Relaxed structures: Ga3AlAs4

The amount of Ge in Ga3AlAs4 was varied, by putting it in place of one Al atom in cells of 48 and 32 atoms. In each cell the atoms and the lattice relaxed.

Ge substituting for Al in Ga3AlAs4 (Amm2), 16.7% Ge, relaxed in PBEsol (GPAW):
{"group": "C2", "cell": {"a": 18.04, "b": 11.414, "c": 11.406, "beta": 108.51}, "sites": [["Al", "2b", 0, 0.9171, 0.5], ["Al", "4c", 0.1674, 0.9173, 0.3341], ["Al", "4c", 0.1676, 0.4146, 0.8333], ["As", "4c", 0.083, 0.7916, 0.6662], ["As", "4c", 0.0833, 0.0407, 0.9165], ["As", "4c", 0.0835, 0.0411, 0.4162], ["As", "4c", 0.0835, 0.5418, 0.4176], ["As", "4c", 0.0835, 0.5411, 0.9163], ["As", "4c", 0.0836, 0.2908, 0.167], ["As", "4c", 0.0838, 0.2922, 0.6665], ["As", "4c", 0.0838, 0.7928, 0.1677], ["As", "4c", 0.2491, 0.7914, 0.9998], ["As", "4c", 0.2492, 0.0415, 0.7494], ["As", "4c", 0.2497, 0.2922, 0.4993], ["As", "4c", 0.2499, 0.5418, 0.7505], ["Ga", "2a", 0, 0.9164, 0], ["Ga", "2b", 0, 0.4168, 0.5], ["Ga", "4c", 0.0014, 0.6675, 0.2515], ["Ga", "4c", 0.0015, 0.166, 0.7497], ["Ga", "4c", 0.1662, 0.9162, 0.8326], ["Ga", "4c", 0.1664, 0.1669, 0.5823], ["Ga", "4c", 0.1667, 0.6667, 0.086], ["Ga", "4c", 0.1669, 0.6674, 0.5838], ["Ga", "4c", 0.1669, 0.4191, 0.3338], ["Ga", "4c", 0.1672, 0.166, 0.081], ["Ge", "2a", 0, 0.4158, 0]]}

Ge substituting for Al in Ga3AlAs4 (Amm2), 25% Ge, relaxed in PBEsol (GPAW):
{"group": "Cmm2", "cell": {"a": 8.118, "b": 16.092, "c": 11.377}, "sites": [["Al", "2a", 0, 0, 0.4964], ["Al", "4e", 0, 0.2506, 0.0014], ["As", "4c", 0.25, 0.25, 0.1246], ["As", "4c", 0.25, 0.25, 0.6242], ["As", "4d", 0.2395, 0, 0.6259], ["As", "4d", 0.2498, 0.5, 0.1233], ["As", "4e", 0, 0.1256, 0.3743], ["As", "4e", 0, 0.1259, 0.8762], ["As", "4e", 0, 0.3747, 0.8741], ["As", "4e", 0, 0.3757, 0.3736], ["Ga", "2a", 0, 0, 0.9996], ["Ga", "2b", 0, 0.5, 0.9989], ["Ga", "4e", 0, 0.2506, 0.5006], ["Ga", "8f", 0.2486, 0.1257, 0.7511], ["Ga", "8f", 0.2487, 0.1244, 0.2494], ["Ge", "2b", 0, 0.5, 0.5063]]}
